Relaxed structures: La5Pb3Sb

The amount of Sn in La5Pb3Sb was varied, by putting it in place of one Pb atom in cells of 36 and 18 atoms. In each cell the atoms and the lattice relaxed.

La5Pb3Sb (P63/mcm), relaxed in r2SCAN:
{"group": "P6_3/mcm", "cell": {"a": 9.851, "c": 7.342}, "sites": [["La", "4d", "1/3", "2/3", 0], ["La", "6g", 0, 0.2575, 0.25], ["Pb", "6g", 0, 0.3942, 0.75], ["Sb", "2b", 0, 0, 0]]}

La5Pb3Sb (P63/mcm), relaxed in PBEsol:
{"group": "P6_3/mcm", "cell": {"a": 9.824, "c": 6.915}, "sites": [["La", "4d", "1/3", "2/3", 0], ["La", "6g", 0, 0.2642, 0.25], ["Pb", "6g", 0, 0.3876, 0.75], ["Sb", "2b", 0, 0, 0]]}

La5Pb3Sb (P63/mcm), relaxed in HSE06:
{"group": "P6_3/mcm", "cell": {"a": 9.834, "c": 7.314}, "sites": [["La", "4d", "1/3", "2/3", 0], ["La", "6g", 0, 0.2569, 0.25], ["Pb", "6g", 0, 0.3942, 0.75], ["Sb", "2b", 0, 0, 0]]}

Sn substituting for Pb in La5Pb3Sb (P63/mcm), 8.33% Sn, relaxed in r2SCAN:
{"group": "Amm2", "cell": {"a": 14.673, "b": 17.045, "c": 9.848}, "sites": [["La", "2a", 0, 0, 0.2568], ["La", "2b", 0.5, 0, 0.2591], ["La", "4c", 0.2514, 0, 0.7424], ["La", "4d", 0, 0.1286, 0.871], ["La", "4e", 0.5, 0.1284, 0.8703], ["La", "8f", 0.1251, 0.1668, 0.4997], ["La", "8f", 0.2502, 0.129, 0.1286], ["La", "8f", 0.3755, 0.1653, 0.5008], ["Pb", "2a", 0, 0, 0.6052], ["Pb", "4c", 0.2496, 0, 0.394], ["Pb", "4d", 0, 0.1972, 0.1969], ["Pb", "4e", 0.5, 0.197, 0.1971], ["Pb", "8f", 0.2503, 0.1971, 0.8029], ["Sb", "4c", 0.1254, 0, 0.9995], ["Sb", "4c", 0.3754, 0, 0.001], ["Sn", "2b", 0.5, 0, 0.6061]]}

Sn substituting for Pb in La5Pb3Sb (P63/mcm), 8.33% Sn, relaxed in PBEsol:
{"group": "Amm2", "cell": {"a": 13.807, "b": 17.0, "c": 9.826}, "sites": [["La", "2a", 0, 0, 0.2675], ["La", "2b", 0.5, 0, 0.2625], ["La", "4c", 0.2474, 0, 0.7354], ["La", "4d", 0, 0.1321, 0.8663], ["La", "4e", 0.5, 0.1316, 0.8678], ["La", "8f", 0.124, 0.1647, 0.5008], ["La", "8f", 0.2494, 0.1325, 0.1322], ["La", "8f", 0.375, 0.1671, 0.4998], ["Pb", "2b", 0.5, 0, 0.6111], ["Pb", "4c", 0.2512, 0, 0.3872], ["Pb", "4d", 0, 0.1937, 0.1934], ["Pb", "4e", 0.5, 0.1939, 0.1937], ["Pb", "8f", 0.2495, 0.1938, 0.8063], ["Sb", "4c", 0.1237, 0, 0.0015], ["Sb", "4c", 0.3735, 0, 0.9992], ["Sn", "2a", 0, 0, 0.6137]]}

Sn substituting for Pb in La5Pb3Sb (P63/mcm), 8.33% Sn, relaxed in HSE06:
{"group": "Amm2", "cell": {"a": 14.609, "b": 17.024, "c": 9.833}, "sites": [["La", "2a", 0, 0, 0.2584], ["La", "2b", 0.5, 0, 0.2565], ["La", "4c", 0.2488, 0, 0.743], ["La", "4d", 0, 0.1281, 0.8704], ["La", "4e", 0.5, 0.1283, 0.8713], ["La", "8f", 0.1244, 0.1654, 0.5007], ["La", "8f", 0.2498, 0.1287, 0.1284], ["La", "8f", 0.375, 0.1669, 0.4998], ["Pb", "2b", 0.5, 0, 0.6054], ["Pb", "4c", 0.2501, 0, 0.3941], ["Pb", "4d", 0, 0.197, 0.197], ["Pb", "4e", 0.5, 0.1971, 0.197], ["Pb", "8f", 0.2497, 0.1971, 0.8029], ["Sb", "4c", 0.1246, 0, 0.0009], ["Sb", "4c", 0.3746, 0, 0.9996], ["Sn", "2a", 0, 0, 0.6059]]}

Sn substituting for Pb in La5Pb3Sb (P63/mcm), 16.7% Sn, relaxed in r2SCAN:
18
Lattice="0 0 7.3284 9.8479 0 0 4.924 8.5172 0" pbc="T T T"
La 4.929 2.819 0.006
La 9.853 5.698 0.006
La 2.546 0 1.832
Sn 5.964 0 1.832
La 8.567 2.186 1.832
Pb 11.787 3.357 1.832
Pb 6.863 5.16 1.832
La 13.491 6.332 1.832
Sb 0.005 0 3.665
La 4.929 2.819 3.658
La 9.853 5.698 3.658
Pb 3.878 0 5.496
La 7.309 0 5.496
La 11.114 2.201 5.496
Pb 7.907 3.357 5.496
Pb 2.984 5.16 5.496
La 6.19 6.316 5.496
Sb 0.005 0 7.327

Sn substituting for Pb in La5Pb3Sb (P63/mcm), 16.7% Sn, relaxed in PBEsol:
18
Lattice="0 0 6.8955 9.8257 0 0 4.9128 8.4884 0" pbc="T T T"
La 4.918 2.802 0.016
La 9.831 5.686 0.016
La 2.608 0 1.724
Sn 6.019 0 1.724
La 8.512 2.232 1.724
Pb 11.725 3.292 1.724
Pb 6.812 5.197 1.724
La 13.425 6.257 1.724
La 4.918 2.802 3.432
La 9.831 5.686 3.432
Sb 0.007 0 3.452
Pb 3.799 0 5.172
La 7.221 0 5.172
La 11.125 2.257 5.172
Pb 7.924 3.289 5.172
Pb 3.011 5.199 5.172
La 6.212 6.231 5.172
Sb 0.007 0 6.891

Sn substituting for Pb in La5Pb3Sb (P63/mcm), 16.7% Sn, relaxed in HSE06:
18
Lattice="0 0 7.3006 9.8284 0 0 4.9142 8.5037 0" pbc="T T T"
Sb 0.005 0 -0.001
La 4.92 2.816 0.006
La 9.834 5.687 0.006
La 2.536 0 1.825
Sn 5.951 0 1.825
La 8.552 2.177 1.825
Pb 11.763 3.351 1.825
Pb 6.849 5.152 1.825
La 13.467 6.327 1.825
La 4.92 2.816 3.645
La 9.834 5.687 3.645
Sb 0.005 0 3.651
Pb 3.871 0 5.475
La 7.301 0 5.475
La 11.09 2.193 5.475
Pb 7.891 3.351 5.475
Pb 2.977 5.152 5.475
La 6.176 6.311 5.475
